Relaxed structures: Fe3MnB2

In Fe3MnB2, a fraction x of the Mn atoms was replaced by Pd. Every composition used one cell of 12 atoms with 2 of these sites, and the atoms and the lattice relaxed.

Fe3MnB2 (Fmm2), spin-polarized, relaxed in BEEF-vdW (VASP) (doubtful):
{"group": "Fmm2", "cell": {"a": 4.225, "b": 7.194, "c": 7.155}, "sites": [["B", "8b", 0.25, 0.25, 0.0829], ["Fe", "4a", 0, 0, 0.9991], ["Fe", "8c", 0, 0.1665, 0.3325], ["Mn", "4a", 0, 0, 0.667]]}

Fe3MnB2 (Fmm2), spin-polarized, relaxed in r2SCAN+rVV10 (our DFT code):
{"group": "Fmm2", "cell": {"a": 4.248, "b": 7.213, "c": 7.253}, "sites": [["B", "8b", 0.25, 0.25, 0.4174], ["Fe", "4a", 0, 0, 0.9991], ["Fe", "8c", 0, 0.1667, 0.6675], ["Mn", "4a", 0, 0, 0.3341]]}

Fe6MnPdB4 (Amm2), spin-polarized, relaxed in PBEsol (our DFT code):
{"group": "Amm2", "cell": {"a": 4.237, "b": 7.151, "c": 7.181}, "sites": [["B", "8f", 0.2258, 0.2465, 0.5808], ["Fe", "2a", 0, 0, 0.9836], ["Fe", "2b", 0.5, 0, 0.5157], ["Fe", "4d", 0, 0.1663, 0.3347], ["Fe", "4e", 0.5, 0.1657, 0.8316], ["Mn", "2a", 0, 0, 0.6686], ["Pd", "2b", 0.5, 0, 0.1703]]}

Fe6MnPdB4 (Amm2), spin-polarized, relaxed in BEEF-vdW (VASP):
{"group": "Amm2", "cell": {"a": 4.334, "b": 7.26, "c": 7.308}, "sites": [["B", "8f", 0.221, 0.2463, 0.5808], ["Fe", "2a", 0, 0, 0.988], ["Fe", "2b", 0.5, 0, 0.5146], ["Fe", "4d", 0, 0.1675, 0.3342], ["Fe", "4e", 0.5, 0.1678, 0.8319], ["Mn", "2a", 0, 0, 0.6675], ["Pd", "2b", 0.5, 0, 0.1681]]}

Fe6MnPdB4 (Amm2), spin-polarized, relaxed in r2SCAN+rVV10 (our DFT code):
{"group": "Amm2", "cell": {"a": 4.299, "b": 7.286, "c": 7.323}, "sites": [["B", "8f", 0.2261, 0.2459, 0.5812], ["Fe", "2a", 0, 0, 0.9933], ["Fe", "2b", 0.5, 0, 0.508], ["Fe", "4d", 0, 0.1666, 0.335], ["Fe", "4e", 0.5, 0.1678, 0.8309], ["Mn", "2a", 0, 0, 0.6698], ["Pd", "2b", 0.5, 0, 0.1663]]}

Fe6MnPdB4 (Amm2), spin-polarized, relaxed in HSE06 (our DFT code):
{"group": "Amm2", "cell": {"a": 4.311, "b": 7.42, "c": 7.484}, "sites": [["B", "8f", 0.2335, 0.2463, 0.5822], ["Fe", "2a", 0, 0, 0.9956], ["Fe", "2b", 0.5, 0, 0.5034], ["Fe", "4d", 0, 0.1682, 0.3376], ["Fe", "4e", 0.5, 0.1684, 0.8297], ["Mn", "2a", 0, 0, 0.6688], ["Pd", "2b", 0.5, 0, 0.163]]}

Fe6MnPdB4 (Amm2), spin-polarized, relaxed in HISS (our DFT code):
{"group": "Amm2", "cell": {"a": 4.381, "b": 7.47, "c": 7.516}, "sites": [["B", "8f", 0.2319, 0.2494, 0.0811], ["Fe", "2a", 0, 0, 0.9965], ["Fe", "2b", 0.5, 0, 0.5096], ["Fe", "4d", 0, 0.1718, 0.3359], ["Fe", "4e", 0.5, 0.1747, 0.8281], ["Mn", "2a", 0, 0, 0.6708], ["Pd", "2b", 0.5, 0, 0.1647]]}

Fe3PdB2 (Fmm2), spin-polarized, relaxed in BEEF-vdW (VASP):
{"group": "Fmm2", "cell": {"a": 4.4, "b": 7.383, "c": 7.392}, "sites": [["B", "8b", 0.25, 0.25, 0.4219], ["Fe", "4a", 0, 0, 0.9943], ["Fe", "8c", 0, 0.167, 0.6673], ["Pd", "4a", 0, 0, 0.3303]]}
